Relaxed structures: C

In pure C, a fraction x of the C atoms was replaced by Ge. Every composition used one cell of 8 atoms, and the atoms and the lattice relaxed.

Ge3C5 (P-43m), relaxed in PBE:
{"group": "P-43m", "cell": {"a": 4.361}, "sites": [["C", "1b", 0.5, 0.5, 0.5], ["C", "4e", 0.2791, 0.2791, 0.2791], ["Ge", "3d", 0, 0, 0.5]]}
